Relaxed structures: MgPb

Films of MgPb with (110) faces were cut to different thicknesses. Each has the bulk's composition, and bare surfaces. The in-plane lattice was held at the bulk's, and all atoms relaxed.

The (110) surface of MgPb (P4/mmm), 7.8 Å film, relaxed in PBE (VASP):
6
Lattice="5.2266 0 0 0 3.8703 0 0 0 18.2249" pbc="T T F"
Pb 3.92 0 6.513
Mg 1.307 1.935 6.568
Pb 1.307 0 9.112
Mg 3.92 1.935 9.112
Pb 3.92 0 11.712
Mg 1.307 1.935 11.657

The (110) surface of MgPb (P4/mmm), 10.4 Å film, relaxed in PBE (VASP):
8
Lattice="5.2266 0 0 0 3.8703 0 0 0 20.8374" pbc="T T F"
Pb 3.92 0 6.397
Mg 1.307 1.935 6.615
Mg 3.92 1.935 8.958
Pb 1.307 0 9.238
Pb 3.92 0 11.599
Mg 1.307 1.935 11.879
Mg 3.92 1.935 14.223
Pb 1.307 0 14.44

The (110) surface of MgPb (P4/mmm), 13.1 Å film, relaxed in PBE (VASP):
10
Lattice="5.2266 0 0 0 3.8703 0 0 0 23.4499" pbc="T T F"
Pb 3.92 0 6.518
Mg 1.307 1.935 6.572
Mg 3.92 1.935 9.067
Pb 1.307 0 9.195
Pb 3.92 0 11.725
Mg 1.307 1.935 11.725
Pb 1.307 0 14.255
Mg 3.92 1.935 14.383
Pb 3.92 0 16.932
Mg 1.307 1.935 16.878

The (110) surface of MgPb (P4/mmm), 15.7 Å film, relaxed in PBE (VASP):
12
Lattice="5.2266 0 0 0 3.8703 0 0 0 26.0623" pbc="T T F"
Pb 3.92 0 6.563
Mg 1.307 1.935 6.61
Mg 3.92 1.935 9.092
Pb 1.307 0 9.195
Pb 3.92 0 11.731
Mg 1.307 1.935 11.738
Pb 1.307 0 14.332
Mg 3.92 1.935 14.324
Pb 3.92 0 16.867
Mg 1.307 1.935 16.97
Pb 1.307 0 19.5
Mg 3.92 1.935 19.452
